Crystal record: Ti2N2S (Cmc21)

Ti2N2S was modelled from Si2N2O (Cmc21) by replacing Si by Ti, then replacing O by S.

We optimised the atoms and lattice with plane-wave PBEsol in VASP, keeping the symmetry. We then ran r2SCAN (VASP) on the result. For comparison we relaxed it with the machine-learned potential SevenNet-l3i5+D3(BJ).

Computing times, on virtual CPUs of a shared server
Method | k-points | One run
PBEsol (VASP) | 5×5×4 | 3.8 min on 1 CPU
r2SCAN (VASP) | 5×5×4 | 6.1 min on 2 CPUs
SevenNet-l3i5+D3(BJ) | n/a | under 1 s on 1 CPU
One run is the wall time to compute the 10-atom cell from scratch, at fixed geometry with those k-points, plus any analysis of its bands, orbitals and charges, which differs between methods.

The formation energy's elemental references include the S8 molecule. In PBEsol, the conduction edge lies off the points of symmetry and was only roughly located, which at times puts the electron mass 10% or more off.

The crystal is orthorhombic (Cmc21). Its primitive cell in extended XYZ format, in Å:
10
Lattice="-6.3539 0.4587 0 -3.2506 5.4787 0 0 0 -5.2983" pbc="T T T"
N -1.676 1.92 -3.362
N -7.929 4.017 -0.712
N -2.467 0.641 -0.712
N -7.138 5.297 -3.362
S -5.498 1.843 -0.815
S -4.106 4.095 -3.464
Ti -1.263 1.861 -1.51
Ti -8.342 4.076 -4.159
Ti -2.23 0.297 -4.159
Ti -7.375 5.64 -1.51

Ti has 3 N at 1.89 to 1.90 and 1 S at 2.28 Å.

Property | Method and value
Band gap (eV) | PBEsol gives 1.35, r2SCAN gives 1.63
Formation energy (eV/atom) | PBEsol gives −1.300, SevenNet-l3i5+D3(BJ) gives −1.278
Volume per atom (Å³) | PBEsol gives 17.65, SevenNet-l3i5+D3(BJ) gives 16.89
Bulk modulus (GPa) | SevenNet-l3i5+D3(BJ) gives 39
Harmonic-mean electron mass (m_e) | PBEsol gives 0.959

In PBEsol the gap is nearly direct; the valence edge is mainly S p; the conduction edge is mainly Ti d.

At 0 K, SevenNet-l3i5+D3(BJ) finds no imaginary vibration in a supercell of 80 atoms.